Relaxed structures: TiNbWAl

In TiNbWAl, a fraction x of the Nb atoms was replaced by Ta. Every composition used one cell of 12 atoms with 3 of these sites, and the atoms and the lattice relaxed.

TiNbWAl (Cmm2), relaxed in r2SCAN:
{"group": "Cmm2", "cell": {"a": 4.633, "b": 4.634, "c": 6.134}, "sites": [["Al", "2b", 0, 0.5, 0.7455], ["Nb", "2a", 0, 0, 0.4817], ["Ti", "2a", 0, 0, 0.0005], ["W", "2b", 0, 0.5, 0.2377]]}

TiNbWAl (Cmm2), relaxed in PBEsol:
{"group": "Cmm2", "cell": {"a": 4.6, "b": 4.602, "c": 6.097}, "sites": [["Al", "2b", 0, 0.5, 0.7458], ["Nb", "2a", 0, 0, 0.4817], ["Ti", "2a", 0, 0, 0.0009], ["W", "2b", 0, 0.5, 0.2371]]}

TiNbWAl (Cmm2), relaxed in HSE06:
{"group": "Cmm2", "cell": {"a": 4.618, "b": 4.62, "c": 6.134}, "sites": [["Al", "2b", 0, 0.5, 0.7448], ["Nb", "2a", 0, 0, 0.4809], ["Ti", "2a", 0, 0, 0.0021], ["W", "2b", 0, 0.5, 0.2376]]}

TiNbWAl (Cmm2), relaxed in HSE12s+SOC:
{"group": "Cmm2", "cell": {"a": 4.614, "b": 4.615, "c": 6.135}, "sites": [["Al", "2b", 0, 0.5, 0.7448], ["Nb", "2a", 0, 0, 0.4808], ["Ti", "2a", 0, 0, 0.0021], ["W", "2b", 0, 0.5, 0.2377]]}

Ti3TaNb2W3Al3 (Cmm2), relaxed in PBEsol:
{"group": "Cmm2", "cell": {"a": 4.605, "b": 13.819, "c": 6.085}, "sites": [["Al", "2b", 0, 0.5, 0.7463], ["Al", "4e", 0, 0.1668, 0.7454], ["Nb", "4e", 0, 0.3339, 0.4821], ["Ta", "2a", 0, 0, 0.481], ["Ti", "2a", 0, 0, 0.0006], ["Ti", "4e", 0, 0.3331, 0.0005], ["W", "2b", 0, 0.5, 0.2374], ["W", "4e", 0, 0.1668, 0.2375]]}

Ti3TaNb2W3Al3 (Cmm2), relaxed in HSE06:
{"group": "Cmm2", "cell": {"a": 4.623, "b": 13.879, "c": 6.12}, "sites": [["Al", "2b", 0, 0.5, 0.7457], ["Al", "4e", 0, 0.1669, 0.7444], ["Nb", "4e", 0, 0.334, 0.4813], ["Ta", "2a", 0, 0, 0.4803], ["Ti", "2a", 0, 0, 0.0017], ["Ti", "4e", 0, 0.333, 0.0018], ["W", "2b", 0, 0.5, 0.2379], ["W", "4e", 0, 0.1668, 0.2379]]}

Ti3TaNb2W3Al3 (Cmm2), relaxed in HSE12s+SOC:
{"group": "Cmm2", "cell": {"a": 4.621, "b": 13.861, "c": 6.121}, "sites": [["Al", "2b", 0, 0.5, 0.7456], ["Al", "4e", 0, 0.1669, 0.7444], ["Nb", "4e", 0, 0.334, 0.4813], ["Ta", "2a", 0, 0, 0.4805], ["Ti", "2a", 0, 0, 0.0015], ["Ti", "4e", 0, 0.3331, 0.0016], ["W", "2b", 0, 0.5, 0.2378], ["W", "4e", 0, 0.1668, 0.2381]]}

Ti3Ta2NbW3Al3 (Cmm2), relaxed in PBEsol:
{"group": "Cmm2", "cell": {"a": 4.61, "b": 13.83, "c": 6.074}, "sites": [["Al", "2b", 0, 0.5, 0.7449], ["Al", "4e", 0, 0.1665, 0.746], ["Nb", "2a", 0, 0, 0.4825], ["Ta", "4e", 0, 0.3327, 0.4813], ["Ti", "2a", 0, 0, 0.0001], ["Ti", "4e", 0, 0.3336, 0.0002], ["W", "2b", 0, 0.5, 0.238], ["W", "4e", 0, 0.1666, 0.2379]]}

Ti3Ta2NbW3Al3 (Cmm2), relaxed in HSE06:
{"group": "Cmm2", "cell": {"a": 4.628, "b": 13.895, "c": 6.108}, "sites": [["Al", "2b", 0, 0.5, 0.7441], ["Al", "4e", 0, 0.1664, 0.7454], ["Nb", "2a", 0, 0, 0.4816], ["Ta", "4e", 0, 0.3326, 0.4805], ["Ti", "2a", 0, 0, 0.0014], ["Ti", "4e", 0, 0.3337, 0.0014], ["W", "2b", 0, 0.5, 0.2382], ["W", "4e", 0, 0.1665, 0.2382]]}

TiTaWAl (started in P4mm), relaxed in HSE06:
{"group": "Cmm2", "cell": {"a": 4.633, "b": 4.637, "c": 6.097}, "sites": [["Al", "2b", 0, 0.5, 0.7451], ["Ta", "2a", 0, 0, 0.4808], ["Ti", "2a", 0, 0, 0.0011], ["W", "2b", 0, 0.5, 0.2385]]}

TiTaWAl (P4mm), relaxed in HSE12s+SOC:
{"group": "P4mm", "cell": {"a": 3.275, "c": 6.096}, "sites": [["Al", "1b", 0.5, 0.5, 0.7449], ["Ta", "1a", 0, 0, 0.4814], ["Ti", "1a", 0, 0, 0.0006], ["W", "1b", 0.5, 0.5, 0.2386]]}
